Tetragonal Na3AuBr4 from first principles

This crystal was derived from Ag3AuCl4 (I4/mmm; itself made from AgCl by substitution) by replacing Ag by Li, then replacing Cl by Br, then replacing Li by Na.

PBE: plane-wave DFT (VASP), gave the structure
PET-OMAD-S: machine-learned potential, relaxed for itself

Computing times, on virtual CPUs of a shared server
Method | k-points | One run
PBE (VASP) | 9×9×9 | 2.7 min on 4 CPUs
PET-OMAD-S | n/a | under 1 s on 1 CPU
One run is the wall time to compute the 8-atom cell from scratch, at fixed geometry with those k-points, plus any analysis of its bands, orbitals and charges, which differs between methods.

A machine-learned potential finds that this structure, once disturbed, distorts and gains at least 36 meV per atom. The formation energy's elemental references include the Br2 molecule.

Band gap (eV): PBE gives 0.51
Formation energy (eV/atom): PBE gives −1.193, PET-OMAD-S gives −1.184
Volume per atom (Å³): PBE gives 26.67, PET-OMAD-S gives 24.91
Bulk modulus (GPa): PET-OMAD-S gives 24
Harmonic-mean electron mass (m_e): PBE gives 0.396
Harmonic-mean hole mass (m_e): PBE gives 0.56

In PBE the gap is indirect; the valence edge is mainly Au d and Br p; the conduction edge is mainly Au s and Br p.

At 0 K, PET-OMAD-S finds a vibration that is very soft or unstable.

The crystal is tetragonal, I4/mmm (No. 139), with a = 6.002 Å, c = 11.847 Å. Its sites are Br 4e (0, 0, 0.2400), 4c (0, 1/2, 0); Na 4d (0, 1/2, 1/4), 2b (0, 0, 1/2); Au 2a (0, 0, 0). Na has 6 Br at 2.96 to 3.08 Å; Au has 6 Br at 2.84 to 3.00 Å.